Relaxed structures: Mo2RuIrO8

One point defect at a time was put into Mo2RuIrO8: O vacancy (next to 1 Ir, 1 Mo and 1 Ru); O vacancy (next to 1 Ir and 2 Mo); Mo vacancy. The perfect cell has 24 atoms. Its lattice was held, and the atoms relaxed.

A neutral O vacancy (next to 1 Ir, 1 Mo and 1 Ru) in Mo2RuIrO8 (Cmmm), 24-atom cell, relaxed in PBE (VASP):
23
Lattice="0 0 -6.727 -6.8083 0 0 3.4042 5.8105 3.3635" pbc="T T T"
Ir -3.404 0.021 -6.685
O -3.404 1.473 -5.291
O 0 1.442 -4.781
Mo -3.404 4.461 -3.474
Mo -3.404 1.312 -3.336
O -4.712 2.928 -3.314
O -2.096 2.928 -3.314
Ru 0 2.851 -3.327
O -1.952 5.783 -3.342
O 1.952 5.783 -3.342
O 0 4.357 -1.968
O 0 1.598 -1.825
O -3.404 1.497 -1.415
Ir -3.404 5.679 -0.217
O -1.462 5.761 -0.079
O 1.462 5.761 -0.079
Mo 0 1.335 -0.048
O -1.354 2.947 0.036
O 1.354 2.947 0.036
Ru -3.404 2.96 0.029
Mo 0 4.422 0.046
O -3.404 4.39 1.372
O 0 4.367 2.009

A neutral O vacancy (next to 1 Ir and 2 Mo) in Mo2RuIrO8 (Cmmm), 24-atom cell, relaxed in PBE (VASP):
{"group": "Imm2", "cell": {"a": 6.727, "b": 11.621, "c": 6.808}, "sites": [["Ir", "2a", 0, 0, 0.4199], ["Ir", "2b", 0, 0.5, 0.5031], ["Mo", "4d", 0, 0.113, 0.0266], ["Mo", "4d", 0, 0.3822, 0.9985], ["O", "2a", 0, 0, 0.8182], ["O", "2b", 0, 0.5, 0.2114], ["O", "2b", 0, 0.5, 0.7876], ["O", "4d", 0, 0.2419, 0.8081], ["O", "4d", 0, 0.2585, 0.2003], ["O", "8e", 0.2068, 0.1218, 0.4742], ["O", "8e", 0.2104, 0.375, 0.5203], ["Ru", "4d", 0, 0.2498, 0.5099]]}

A neutral Mo vacancy in Mo2RuIrO8 (Cmmm), 24-atom cell, relaxed in PBE (VASP):
23
Lattice="0 0 -6.727 -6.8083 0 0 3.4042 5.8105 3.3635" pbc="T T T"
O -3.404 1.479 -5.282
O 0 1.469 -4.781
Ir 0 0.031 -3.363
O -4.828 0.103 -3.363
O -1.98 0.103 -3.363
Mo -3.404 1.202 -3.363
O -4.725 2.921 -3.363
O -2.083 2.921 -3.363
Ru 0 2.903 -3.363
Mo -3.404 4.354 -3.363
O 0 4.36 -2.186
O 0 1.469 -1.946
O -3.404 1.479 -1.445
O -3.404 4.351 -1.364
O -5.486 0.001 0
O -1.322 0.001 0
Ir -3.404 0.052 0
Mo 0 1.709 0
O -1.434 2.785 0
O 1.434 2.785 0
Ru -3.404 2.865 0
O -3.404 4.351 1.364
O 0 4.36 2.186
